Relaxed structures: PbCd4S5

One point defect at a time was put into PbCd4S5: S vacancy (next to 6 Cd); S vacancy (next to 4 Cd and 2 Pb). The perfect cell has 30 atoms. Its lattice was held, and the atoms relaxed.

PbCd4S5 (C2/m), relaxed in PBEsol:
{"group": "C2/m", "cell": {"a": 12.873, "b": 3.893, "c": 9.523, "beta": 119.68}, "sites": [["Cd", "4i", 0.0958, 0.5, 0.3996], ["Cd", "4i", 0.2018, 0, 0.7926], ["Pb", "2a", 0, 0, 0], ["S", "2c", 0, 0, 0.5], ["S", "4i", 0.1082, 0.5, 0.8884], ["S", "4i", 0.2076, 0, 0.314]]}

PbCd4S5 (C2/m), relaxed in r2SCAN+rVV10:
{"group": "C2/m", "cell": {"a": 12.958, "b": 3.911, "c": 9.591, "beta": 119.67}, "sites": [["Cd", "4i", 0.0961, 0.5, 0.4001], ["Cd", "4i", 0.2015, 0, 0.7927], ["Pb", "2a", 0, 0, 0], ["S", "2c", 0, 0, 0.5], ["S", "4i", 0.1079, 0.5, 0.8884], ["S", "4i", 0.2073, 0, 0.3135]]}

A neutral S vacancy (next to 6 Cd) in PbCd4S5 (C2/m), 30-atom cell, relaxed in PBEsol:
{"group": "C2/m", "cell": {"a": 12.873, "b": 11.679, "c": 9.523, "beta": 119.68}, "sites": [["Cd", "4i", 0.0985, 0.5, 0.4012], ["Cd", "4i", 0.2167, 0, 0.8115], ["Cd", "8j", 0.0793, 0.1362, 0.4197], ["Cd", "8j", 0.2015, 0.3318, 0.7874], ["Pb", "2a", 0, 0, 0], ["Pb", "4g", 0, 0.3307, 0], ["S", "4h", 0, 0.3317, 0.5], ["S", "4i", 0.1068, 0.5, 0.8795], ["S", "4i", 0.2056, 0, 0.3145], ["S", "8j", 0.1046, 0.1653, 0.882], ["S", "8j", 0.2133, 0.3383, 0.3136]]}

A neutral S vacancy (next to 6 Cd) in PbCd4S5 (C2/m), 30-atom cell, relaxed in r2SCAN+rVV10:
{"group": "C2/m", "cell": {"a": 12.958, "b": 11.733, "c": 9.591, "beta": 119.67}, "sites": [["Cd", "4i", 0.0988, 0.5, 0.4016], ["Cd", "4i", 0.2168, 0, 0.8116], ["Cd", "8j", 0.0803, 0.1373, 0.4197], ["Cd", "8j", 0.2012, 0.332, 0.7875], ["Pb", "2a", 0, 0, 0], ["Pb", "4g", 0, 0.3303, 0], ["S", "4h", 0, 0.3319, 0.5], ["S", "4i", 0.1062, 0.5, 0.8804], ["S", "4i", 0.2053, 0, 0.3138], ["S", "8j", 0.1047, 0.1651, 0.8819], ["S", "8j", 0.2124, 0.3377, 0.3134]]}

A neutral S vacancy (next to 4 Cd and 2 Pb) in PbCd4S5 (C2/m), 30-atom cell, relaxed in PBEsol:
29
Lattice="-6.4365 -5.8393 0.0135 -6.4365 5.8393 0.0135 4.6985 0 -8.2833" pbc="T T T"
Pb -1.948 -1.722 -8.248
Pb -1.948 1.722 -8.248
S -3.617 -3.917 -7.316
S -3.617 3.917 -7.316
Cd -5.398 -2.068 -6.563
Cd -5.398 2.068 -6.563
Cd 1.154 0 -6.541
S -0.57 -1.869 -5.709
S -6.868 0 -5.704
S -0.57 1.869 -5.709
Cd -2.365 -3.891 -4.964
Cd -2.365 3.891 -4.964
Cd -2.356 0 -4.933
S -4.069 -1.918 -4.244
S -4.069 1.918 -4.244
S -10.497 0 -4.017
Cd -5.778 -3.902 -3.287
Cd -5.778 0 -3.311
Cd -5.778 3.902 -3.287
S -7.548 -2.03 -2.651
S -7.548 2.03 -2.651
S -1.223 0 -2.535
Cd -2.878 -1.939 -1.719
Cd -2.878 1.939 -1.719
Cd -9.261 0 -1.558
S -4.56 0 -0.945
S -4.465 -3.846 -0.845
S -4.465 3.846 -0.845
Pb -12.829 0 0.022

A neutral S vacancy (next to 4 Cd and 2 Pb) in PbCd4S5 (C2/m), 30-atom cell, relaxed in r2SCAN+rVV10:
29
Lattice="-6.4789 -5.8664 0.0139 -6.4789 5.8664 0.0139 4.7297 0 -8.3436" pbc="T T T"
Pb -1.973 -1.721 -8.301
Pb -1.973 1.721 -8.301
S -3.646 -3.934 -7.371
S -3.646 3.934 -7.371
Cd -5.43 -2.08 -6.617
Cd 1.159 0 -6.589
Cd -5.43 2.08 -6.617
S -6.907 0 -5.76
S -0.576 -1.887 -5.743
S -0.576 1.887 -5.743
Cd -2.381 -3.912 -4.997
Cd -2.366 0 -4.963
Cd -2.381 3.912 -4.997
S -4.095 -1.927 -4.268
S -4.095 1.927 -4.268
S -10.564 0 -4.066
Cd -5.814 -3.919 -3.307
Cd -5.818 0 -3.34
Cd -5.814 3.919 -3.307
S -7.599 -2.029 -2.664
S -7.599 2.029 -2.664
S -1.226 0 -2.554
Cd -2.904 -1.947 -1.729
Cd -2.904 1.947 -1.729
Cd -9.303 0 -1.562
S -4.482 -3.884 -0.866
S -4.596 0 -0.946
S -4.482 3.884 -0.866
Pb -12.914 0 0.018
